Crystal record: Y3Zn2Ga (P-3m1)

Y3Zn2Ga was built from Sc3Zn2Ga (P-3m1) by replacing Sc by Y.

The geometry is from r2SCAN (500 eV cutoff) under symmetry constraints. Values from PBEsol follow a separate relaxation.

Computing times, on virtual CPUs of a shared AMD EPYC server
Method | k-points | One run
r2SCAN | 9×9×6 | 33 s on 1 CPU
PBEsol | 9×9×6 | 22 s on 1 CPU
r2SCAN+SOC | 9×9×6 | 64 s on 1 CPU
HSE06 | 7×7×5 | 40 s on 4 CPUs
One run is the wall time to compute the 6-atom cell from scratch, at fixed geometry with those k-points, plus any analysis of its bands, orbitals and charges, which differs between methods.

The plasma energy is the unscreened one, from the bands' slopes on the Fermi surface, which was sampled on a fine grid of its own, and not on the k-mesh. It is not the plasmon's energy, which is shifted by transitions between bands. Among metals that have been measured, Drude fits to optical data mostly come within 10% of such values for simple and noble metals. They are up to about 40% lower for transition metals and their compounds, and lower still for strongly correlated ones. The mean over directions is a root mean square. The resistivity is only the part that phonons cause in a perfect, ordered crystal, by the Boltzmann equation with harmonic phonons and no thermal expansion. In tests, half of 74 compounds measured 1.1 to 2 times r2SCAN's value, or 1.2 to 2.1 times PBEsol's, in part from their defects. A quarter measured more, carbides often several times as much, and a few about a third less than was computed. The mean over directions is the inverse of the mean conductivity, and is near a polycrystal's value.

The crystal is trigonal (P-3m1). Its primitive cell in fractional coordinates:
a, b, c = 5.042, 5.042, 6.185 Å; α, β, γ = 90°, 90°, 120°
Y 0 0 0
Y 0.3333 0.6667 0.3349
Y 0.6667 0.3333 0.6651
Zn 0.3333 0.6667 0.8484
Zn 0.6667 0.3333 0.1516
Ga 0 0 0.5

At 0 K, r2SCAN finds no imaginary vibration in a supercell of 108 atoms.

Method | Formation energy (eV/atom) | Volume per atom (Å³) | Resistivity from phonons at 300 K (mean over directions), in μΩ cm | Drude plasma energy (mean over directions), in eV
r2SCAN | −0.509 | 22.69 | 44.6 | 3.62
PBEsol | −0.463 | 21.90 | 49.8 | 3.50

It has no band gap in r2SCAN, and the states at the Fermi level are mainly Y d. It has none in HSE06 either.